Relaxed structures: Ti3Sn

In Ti3Sn, every Ti atom was replaced by Zr or Ta. Each began in the structure of Ti3Sn, and the atoms and the lattice relaxed within its symmetry.

Ti3Sn (Cmcm), relaxed in MS-B86bl (VASP):
{"group": "Cmcm", "cell": {"a": 5.766, "b": 10.444, "c": 4.747}, "sites": [["Sn", "4c", 0, 0.3327, 0.25], ["Ti", "4c", 0, 0.1765, 0.75], ["Ti", "8g", 0.243, 0.0746, 0.25]]}

Ti3Sn (Cmcm), relaxed in vdW-DF-C09 (SIESTA):
{"group": "Cmcm", "cell": {"a": 5.711, "b": 10.432, "c": 4.704}, "sites": [["Sn", "4c", 0, 0.3326, 0.25], ["Ti", "4c", 0, 0.1769, 0.75], ["Ti", "8g", 0.2398, 0.0729, 0.25]]}

Zr3Sn (Cmcm), unstable to distortion according to a learned potential, relaxed in r2SCAN+SOC (our DFT code):
{"group": "Cmcm", "cell": {"a": 6.115, "b": 11.311, "c": 5.153}, "sites": [["Sn", "4c", 0, 0.3334, 0.25], ["Zr", "4c", 0, 0.1843, 0.75], ["Zr", "8g", 0.2457, 0.0736, 0.25]]}

Zr3Sn (Cmcm), unstable to distortion according to a learned potential, relaxed in HSE06 (our DFT code):
{"group": "Cmcm", "cell": {"a": 6.113, "b": 11.322, "c": 5.12}, "sites": [["Sn", "4c", 0, 0.3338, 0.25], ["Zr", "4c", 0, 0.1846, 0.75], ["Zr", "8g", 0.2464, 0.0737, 0.25]]}

Ta3Sn (Cmcm), unstable to distortion according to a learned potential, relaxed in r2SCAN (our DFT code):
{"group": "Cmcm", "cell": {"a": 5.794, "b": 10.557, "c": 4.897}, "sites": [["Sn", "4c", 0, 0.3298, 0.25], ["Ta", "4c", 0, 0.1699, 0.75], ["Ta", "8g", 0.2339, 0.0729, 0.25]]}

Ta3Sn (Cmcm), unstable to distortion according to a learned potential, relaxed in PBEsol (our DFT code):
{"group": "Cmcm", "cell": {"a": 5.76, "b": 10.492, "c": 4.864}, "sites": [["Sn", "4c", 0, 0.3299, 0.25], ["Ta", "4c", 0, 0.1698, 0.75], ["Ta", "8g", 0.2343, 0.0733, 0.25]]}

Ta3Sn (Cmcm), unstable to distortion according to a learned potential, relaxed in MS-B86bl (VASP):
{"group": "Cmcm", "cell": {"a": 5.783, "b": 10.523, "c": 4.872}, "sites": [["Sn", "4c", 0, 0.3295, 0.25], ["Ta", "4c", 0, 0.169, 0.75], ["Ta", "8g", 0.2335, 0.0729, 0.25]]}

Ta3Sn (Cmcm), unstable to distortion according to a learned potential, relaxed in r2SCAN+SOC (our DFT code):
{"group": "Cmcm", "cell": {"a": 5.793, "b": 10.54, "c": 4.898}, "sites": [["Sn", "4c", 0, 0.3299, 0.25], ["Ta", "4c", 0, 0.1703, 0.75], ["Ta", "8g", 0.2345, 0.0731, 0.25]]}

Ta3Sn (Cmcm), unstable to distortion according to a learned potential, relaxed in HSE06 (our DFT code):
{"group": "Cmcm", "cell": {"a": 5.79, "b": 10.538, "c": 4.904}, "sites": [["Sn", "4c", 0, 0.3301, 0.25], ["Ta", "4c", 0, 0.17, 0.75], ["Ta", "8g", 0.2334, 0.0729, 0.25]]}

Ta3Sn (Cmcm), unstable to distortion according to a learned potential, relaxed in vdW-DF-C09 (SIESTA):
{"group": "Cmcm", "cell": {"a": 5.793, "b": 10.54, "c": 4.87}, "sites": [["Sn", "4c", 0, 0.33, 0.25], ["Ta", "4c", 0, 0.1689, 0.75], ["Ta", "8g", 0.2337, 0.0732, 0.25]]}

Zr3Sn (Cmcm), held on the lattice of Ti3Sn, relaxed in r2SCAN+SOC (our DFT code):
{"group": "Cmcm", "cell": {"a": 5.73, "b": 10.494, "c": 4.734}, "sites": [["Sn", "4c", 0, 0.333, 0.25], ["Zr", "4c", 0, 0.1861, 0.75], ["Zr", "8g", 0.2438, 0.0734, 0.25]]}

Zr3Sn (Cmcm), held on the lattice of Ti3Sn, relaxed in HSE06 (our DFT code):
{"group": "Cmcm", "cell": {"a": 5.701, "b": 10.466, "c": 4.72}, "sites": [["Sn", "4c", 0, 0.3332, 0.25], ["Zr", "4c", 0, 0.1864, 0.75], ["Zr", "8g", 0.2442, 0.0734, 0.25]]}
